Relaxed structures: GeSi15

One point defect at a time was put into GeSi15: Si vacancy (site 4 of 11); Si vacancy (site 8 of 11); Si interstitial. The perfect cell has 32 atoms. Its lattice was held, and the atoms relaxed.

A neutral Si vacancy (site 4 of 11) in GeSi15 (Pmm2), 32-atom cell, relaxed in PBEsol:
31
Lattice="7.7103 0 0 3.8551 -7.712 0 -3.8551 0 -10.8713" pbc="T T T"
Si 1.928 -5.808 -10.861
Si 5.783 -5.767 -10.847
Si 0.007 -5.783 -9.475
Si 3.848 -5.783 -9.475
Si -0.017 -1.928 -9.529
Si 3.872 -1.928 -9.529
Si 0.058 -3.822 -8.129
Si 3.797 -3.822 -8.129
Si 0.029 -0.031 -8.116
Si 3.826 -0.031 -8.116
Si 1.928 -7.66 -6.809
Ge 5.783 -3.907 -6.821
Si 1.928 -0.23 -6.701
Ge 1.928 -3.505 -6.594
Si 5.783 -1.905 -5.465
Si 5.783 -5.916 -5.427
Si 1.928 -5.698 -5.434
Si 0.014 -1.937 -4.166
Si 3.841 -1.937 -4.166
Si 3.852 -5.801 -4.084
Si 7.713 -5.801 -4.084
Si 3.861 -3.847 -2.76
Si 7.705 -3.847 -2.76
Si -0.003 -0.034 -2.753
Si 3.858 -0.034 -2.753
Si 1.928 -3.864 -1.39
Si 5.783 -3.856 -1.365
Si 1.928 -0.005 -1.388
Si 5.783 -0.008 -1.362
Si 1.928 -1.932 -0.035
Si 5.783 -1.929 -0.002

A neutral Si vacancy (site 8 of 11) in GeSi15 (Pmm2), 32-atom cell, relaxed in PBEsol:
{"group": "Fmm2", "cell": {"a": 7.71, "b": 15.424, "c": 21.743}, "sites": [["Ge", "8d", 0.249, 0, 0.4377], ["Si", "4a", 0, 0, 0.3726], ["Si", "4a", 0, 0, 0.624], ["Si", "4a", 0, 0, 0.8731], ["Si", "8b", 0.25, 0.25, 0.1874], ["Si", "8b", 0.25, 0.25, 0.4395], ["Si", "8c", 0, 0.1131, 0.0697], ["Si", "8c", 0, 0.1246, 0.8109], ["Si", "8c", 0, 0.1254, 0.311], ["Si", "8c", 0, 0.1273, 0.5625], ["Si", "8c", 0, 0.2457, 0.1255], ["Si", "8c", 0, 0.2493, 0.3757], ["Si", "8d", 0.2409, 0, 0.1809], ["Si", "16e", 0.2445, 0.1248, 0.0036], ["Si", "16e", 0.2489, 0.1228, 0.2474]]}

A neutral Si interstitial in GeSi15 (Pmm2), 32-atom cell, relaxed in PBEsol:
33
Lattice="7.7103 0 0 3.8551 -7.712 0 -3.8551 0 -10.8713" pbc="T T T"
Si 0 -5.823 -9.558
Si 3.855 -5.716 -9.615
Si 0 -1.91 -9.558
Si 3.855 -1.907 -9.543
Si 3.855 -7.62 -8.238
Si 0 -3.88 -8.219
Si 3.855 -3.834 -8.238
Si 3.855 -0.009 -8.169
Si 1.916 -7.71 -6.804
Si 5.794 -7.71 -6.804
Ge 1.969 -3.905 -6.791
Ge 5.741 -3.905 -6.791
Si 0 -1.843 -6.706
Si 1.933 -5.844 -5.391
Si 5.777 -5.844 -5.391
Si 2.032 -1.915 -5.353
Si 5.679 -1.915 -5.353
Si 3.855 -5.802 -4.059
Si 7.71 -5.804 -4.071
Si 0 -1.92 -4.066
Si 3.855 -1.925 -3.916
Si 7.71 -7.674 -2.665
Si 3.855 -3.9 -2.678
Si 7.71 -3.869 -2.733
Si 0 -0.001 -2.711
Si 1.919 -3.856 -1.367
Si 5.792 -3.856 -1.367
Si 1.919 -0.005 -1.362
Si 5.791 -0.005 -1.362
Si 5.766 -5.787 -0.037
Si 9.654 -5.787 -0.037
Si 1.919 -1.926 -0.02
Si 5.791 -1.926 -0.02

A neutral Si interstitial in GeSi15 (Pmm2), 32-atom cell, relaxed in r2SCAN:
33
Lattice="7.7231 0 0 3.8616 -7.723 0 -3.8616 0 -10.8973" pbc="T T T"
Si 0 -5.801 -9.563
Si 3.862 -5.73 -9.635
Si 0 -1.921 -9.588
Si 3.862 -1.918 -9.563
Si 3.862 -7.648 -8.27
Si 3.862 -3.852 -8.255
Si 0 -3.85 -8.203
Si 3.862 -0.002 -8.203
Ge 1.975 -3.917 -6.808
Ge 5.748 -3.917 -6.808
Si -1.945 0 -6.821
Si 1.945 0 -6.821
Si 0 -1.748 -6.654
Si 1.939 -5.857 -5.41
Si 5.784 -5.857 -5.41
Si 2.037 -1.934 -5.376
Si 5.686 -1.934 -5.376
Si 3.862 -5.817 -4.072
Si 7.723 -5.822 -4.088
Si 0 -1.92 -4.076
Si 3.862 -1.932 -3.941
Si 7.723 -7.695 -2.678
Si 3.862 -3.907 -2.693
Si 7.723 -3.882 -2.749
Si 0 -0.003 -2.717
Si 1.922 -3.869 -1.376
Si 5.801 -3.869 -1.376
Si 1.924 -0.005 -1.365
Si 5.799 -0.005 -1.365
Si 5.771 -5.795 -0.031
Si 9.676 -5.795 -0.031
Si 1.921 -1.934 -0.025
Si 5.802 -1.934 -0.025
